Relaxed structures: YCuAl2

One point defect at a time was put into YCuAl2: Cu vacancy (site 1 of 2); Cu vacancy (site 2 of 2). The perfect cell has 36 atoms. Its lattice was held, and the atoms relaxed.

YCuAl2 (C2/m), relaxed in r2SCAN:
{"group": "C2/m", "cell": {"a": 9.432, "b": 5.445, "c": 8.939, "beta": 110.59}, "sites": [["Al", "4i", 0.0808, 0.5, 0.2408], ["Al", "8j", 0.1702, 0.249, 0.7593], ["Cu", "2d", 0, 0.5, 0.5], ["Cu", "4i", 0.1654, 0.5, 0.9964], ["Y", "2a", 0, 0, 0], ["Y", "4i", 0.1422, 0, 0.427]]}

YCuAl2 (C2/m), relaxed in PBEsol:
{"group": "C2/m", "cell": {"a": 9.391, "b": 5.422, "c": 8.867, "beta": 110.67}, "sites": [["Al", "4i", 0.0814, 0.5, 0.242], ["Al", "8j", 0.1698, 0.2488, 0.7581], ["Cu", "2d", 0, 0.5, 0.5], ["Cu", "4i", 0.1654, 0.5, 0.9963], ["Y", "2a", 0, 0, 0], ["Y", "4i", 0.142, 0, 0.4266]]}

A neutral Cu vacancy (site 1 of 2) in YCuAl2 (C2/m), 36-atom cell, relaxed in r2SCAN:
{"group": "C2/m", "cell": {"a": 9.432, "b": 16.336, "c": 8.939, "beta": 110.59}, "sites": [["Al", "4i", 0.0798, 0.5, 0.2367], ["Al", "8j", 0.0807, 0.1672, 0.2409], ["Al", "8j", 0.1695, 0.0831, 0.7587], ["Al", "8j", 0.1705, 0.2502, 0.7589], ["Al", "8j", 0.1723, 0.4161, 0.7633], ["Cu", "4h", 0, 0.167, 0.5], ["Cu", "4i", 0.1674, 0.5, 0.9988], ["Cu", "8j", 0.1653, 0.1669, 0.996], ["Y", "2a", 0, 0, 0], ["Y", "4g", 0, 0.3342, 0], ["Y", "4i", 0.1414, 0, 0.4267], ["Y", "8j", 0.1424, 0.3337, 0.4272]]}

A neutral Cu vacancy (site 1 of 2) in YCuAl2 (C2/m), 36-atom cell, relaxed in PBEsol:
{"group": "C2/m", "cell": {"a": 9.391, "b": 16.266, "c": 8.867, "beta": 110.67}, "sites": [["Al", "4i", 0.0804, 0.5, 0.2391], ["Al", "8j", 0.0812, 0.167, 0.2419], ["Al", "8j", 0.1695, 0.0831, 0.7579], ["Al", "8j", 0.17, 0.2504, 0.758], ["Al", "8j", 0.1714, 0.4162, 0.7609], ["Cu", "4h", 0, 0.1671, 0.5], ["Cu", "4i", 0.1667, 0.5, 0.9982], ["Cu", "8j", 0.1655, 0.1667, 0.9961], ["Y", "2a", 0, 0, 0], ["Y", "4g", 0, 0.3343, 0], ["Y", "4i", 0.1406, 0, 0.4263], ["Y", "8j", 0.1426, 0.3333, 0.4267]]}

A neutral Cu vacancy (site 2 of 2) in YCuAl2 (C2/m), 36-atom cell, relaxed in r2SCAN:
35
Lattice="2.7227 1.5719 8.3684 -8.168 -4.7158 0 0 -9.4316 0" pbc="T T T"
Y -5.438 -9.435 0.003
Cu -5.443 -6.287 0.032
Cu 0.002 -6.286 0.032
Y -2.722 -4.708 0.003
Y -0.007 -0.004 0.003
Al -6.801 -11.797 2.016
Al -2.723 -9.437 1.956
Al -6.81 -7.084 2.017
Al -4.077 -7.074 2.023
Al -1.371 -7.072 2.017
Al -5.449 -4.708 2.016
Al 0.004 -4.71 2.023
Al -4.075 -2.353 1.96
Al -1.366 -2.356 1.956
Y -5.416 -9.449 3.562
Y -2.723 -4.682 3.562
Y -0.028 -0.016 3.574
Cu -5.453 -6.283 4.199
Cu 0 -6.297 4.199
Cu -2.717 -1.568 4.2
Y -2.705 -7.859 4.807
Y -5.475 -3.161 4.808
Y 0.009 -3.129 4.807
Al -4.098 -10.221 6.349
Al -2.732 -3.154 6.349
Al -5.435 -7.87 6.352
Al -0.002 -7.859 6.388
Al -4.074 -5.502 6.351
Al -1.365 -5.488 6.352
Al 1.367 -5.493 6.351
Al -1.364 -0.787 6.383
Al 1.361 -0.788 6.388
Cu -5.414 -6.309 8.338
Cu -0.002 -6.25 8.338
Cu -2.753 -1.59 8.333

A neutral Cu vacancy (site 2 of 2) in YCuAl2 (C2/m), 36-atom cell, relaxed in PBEsol:
35
Lattice="2.711 1.5652 8.2957 -8.1331 -4.6957 0 0 -9.3913 0" pbc="T T T"
Y -5.416 -9.394 0.002
Cu -5.419 -6.26 0.032
Cu 0.002 -6.258 0.032
Y -2.71 -4.689 0.002
Y -0.006 -0.003 0.002
Al -2.71 -9.398 1.931
Al -4.057 -2.342 1.935
Al -1.361 -2.343 1.931
Al -6.772 -11.748 2.011
Al -6.782 -7.052 2.014
Al -4.059 -7.044 2.021
Al -1.365 -7.043 2.014
Al -5.427 -4.686 2.011
Al 0.004 -4.689 2.021
Y -5.388 -9.412 3.524
Y -2.711 -4.656 3.524
Y -0.033 -0.019 3.544
Cu -5.431 -6.255 4.164
Cu 0 -6.272 4.164
Cu -2.703 -1.56 4.151
Y -2.691 -7.826 4.771
Y -5.455 -3.15 4.771
Y 0.01 -3.113 4.771
Al -4.081 -10.177 6.278
Al -5.412 -7.838 6.282
Al -0.002 -7.829 6.343
Al -4.055 -5.477 6.283
Al -1.36 -5.463 6.282
Al 1.362 -5.469 6.283
Al -2.721 -3.141 6.278
Al -1.355 -0.782 6.335
Al 1.352 -0.783 6.343
Cu -5.376 -6.292 8.267
Cu -0.004 -6.205 8.267
Cu -2.756 -1.591 8.26
